Relaxed structures: MnFe3B4

Biaxial strain was applied to MnFe3B4 in the (001) plane. Positive strain is tensile. Indices refer to the conventional cell of the ordered crystal (Pm). The atoms and the rest of the lattice relaxed, so that the only stress is the imposed one.

MnFe3B4 (Pm), -2% biaxial strain in the (001) plane, spin-polarized, relaxed in PBEsol (GPAW):
{"group": "Pm", "cell": {"a": 3.924, "b": 2.893, "c": 5.472, "beta": 90.0}, "sites": [["B", "1a", 0.1218, 0, 0.0358], ["B", "1a", 0.3797, 0, 0.5325], ["B", "1b", 0.6195, 0.5, 0.4643], ["B", "1b", 0.8804, 0.5, 0.9671], ["Fe", "1a", 0.6183, 0, 0.178], ["Fe", "1b", 0.1171, 0.5, 0.323], ["Fe", "1b", 0.3826, 0.5, 0.8184], ["Mn", "1a", 0.8807, 0, 0.681]]}

MnFe3B4 (Pm), -1% biaxial strain in the (001) plane, spin-polarized, relaxed in PBEsol (GPAW):
{"group": "Pm", "cell": {"a": 3.964, "b": 2.922, "c": 5.409, "beta": 90.04}, "sites": [["B", "1a", 0.1209, 0, 0.0364], ["B", "1a", 0.3806, 0, 0.5323], ["B", "1b", 0.6187, 0.5, 0.4637], ["B", "1b", 0.8814, 0.5, 0.9674], ["Fe", "1a", 0.6195, 0, 0.1772], ["Fe", "1b", 0.1182, 0.5, 0.3243], ["Fe", "1b", 0.3813, 0.5, 0.8184], ["Mn", "1a", 0.8795, 0, 0.6803]]}

MnFe3B4 (Pm), +1% biaxial strain in the (001) plane, spin-polarized, relaxed in PBEsol (GPAW):
{"group": "Pm", "cell": {"a": 4.044, "b": 2.981, "c": 5.288, "beta": 90.04}, "sites": [["B", "1a", 0.1192, 0, 0.0372], ["B", "1a", 0.3818, 0, 0.5323], ["B", "1b", 0.6172, 0.5, 0.4628], ["B", "1b", 0.8828, 0.5, 0.9676], ["Fe", "1a", 0.6227, 0, 0.176], ["Fe", "1b", 0.1211, 0.5, 0.3262], ["Fe", "1b", 0.3783, 0.5, 0.8197], ["Mn", "1a", 0.8769, 0, 0.6782]]}

MnFe3B4 (Pm), +2% biaxial strain in the (001) plane, spin-polarized, relaxed in PBEsol (GPAW):
{"group": "Pm", "cell": {"a": 4.084, "b": 3.011, "c": 5.228, "beta": 90.02}, "sites": [["B", "1a", 0.1185, 0, 0.0377], ["B", "1a", 0.3823, 0, 0.5324], ["B", "1b", 0.6164, 0.5, 0.4622], ["B", "1b", 0.8833, 0.5, 0.9676], ["Fe", "1a", 0.6247, 0, 0.1754], ["Fe", "1b", 0.1228, 0.5, 0.327], ["Fe", "1b", 0.3766, 0.5, 0.8207], ["Mn", "1a", 0.8754, 0, 0.677]]}

MnFe3B4 (Pm), +2% biaxial strain in the (001) plane, other dimensions held, spin-polarized, relaxed in PBEsol (GPAW):
{"group": "Pm", "cell": {"a": 4.084, "b": 3.011, "c": 5.348, "beta": 90.05}, "sites": [["B", "1a", 0.118, 0, 0.0371], ["B", "1a", 0.3827, 0, 0.532], ["B", "1b", 0.6162, 0.5, 0.463], ["B", "1b", 0.8839, 0.5, 0.9679], ["Fe", "1a", 0.6226, 0, 0.1765], ["Fe", "1b", 0.121, 0.5, 0.3259], ["Fe", "1b", 0.3785, 0.5, 0.819], ["Mn", "1a", 0.8771, 0, 0.6786]]}
